Relaxed structures: LiAl

In LiAl, one Li atom in 16 was replaced by Cu, Ag or In. All runs used one cell of 32 atoms, in which the atoms and the lattice relaxed.

Cu substituting for Li in LiAl (Fd-3m), 1 in 16, relaxed in PBE:
{"group": "R3m", "cell": {"a": 8.939, "c": 22.092}, "sites": [["Al", "3a", 0, 0, 0.12], ["Al", "3a", 0, 0, 0.49], ["Al", "3a", 0, 0, 0.6215], ["Al", "3a", 0, 0, 0.9968], ["Al", "9b", 0.1674, 0.3348, 0.3383], ["Al", "9b", 0.17, 0.3399, 0.8371], ["Al", "9b", 0.1715, 0.343, 0.4633], ["Al", "9b", 0.1721, 0.3443, 0.9611], ["Cu", "3a", 0, 0, 0.3533], ["Li", "3a", 0, 0, 0.2393], ["Li", "3a", 0, 0, 0.7461], ["Li", "3a", 0, 0, 0.8714], ["Li", "9b", 0.1702, 0.3403, 0.7127], ["Li", "9b", 0.1713, 0.3426, 0.5889], ["Li", "9b", 0.1745, 0.3489, 0.2111], ["Li", "9b", 0.1791, 0.3582, 0.0838]]}

Ag substituting for Li in LiAl (Fd-3m), 1 in 16, relaxed in PBE:
{"group": "F-43m", "cell": {"a": 12.724}, "sites": [["Ag", "4a", 0, 0, 0], ["Al", "4c", 0.25, 0.25, 0.25], ["Al", "4d", 0.25, 0.25, 0.75], ["Al", "16e", 0.1249, 0.1249, 0.6249], ["Al", "16e", 0.1249, 0.1249, 0.1249], ["Al", "24f", 0, 0, 0.2514], ["Li", "4b", 0, 0, 0.5], ["Li", "16e", 0.1244, 0.1244, 0.8756], ["Li", "16e", 0.1253, 0.1253, 0.3747], ["Li", "24g", 0.0007, 0.25, 0.25]]}

In substituting for Li in LiAl (Fd-3m), 1 in 16, relaxed in PBE:
{"group": "F-43m", "cell": {"a": 12.834}, "sites": [["Al", "4c", 0.25, 0.25, 0.25], ["Al", "4d", 0.25, 0.25, 0.75], ["Al", "16e", 0.1246, 0.1246, 0.3754], ["Al", "16e", 0.1279, 0.1279, 0.8721], ["Al", "24f", 0, 0, 0.2517], ["In", "4a", 0, 0, 0], ["Li", "4b", 0, 0, 0.5], ["Li", "16e", 0.1252, 0.1252, 0.6252], ["Li", "16e", 0.1277, 0.1277, 0.1277], ["Li", "24g", 0.0003, 0.25, 0.75]]}
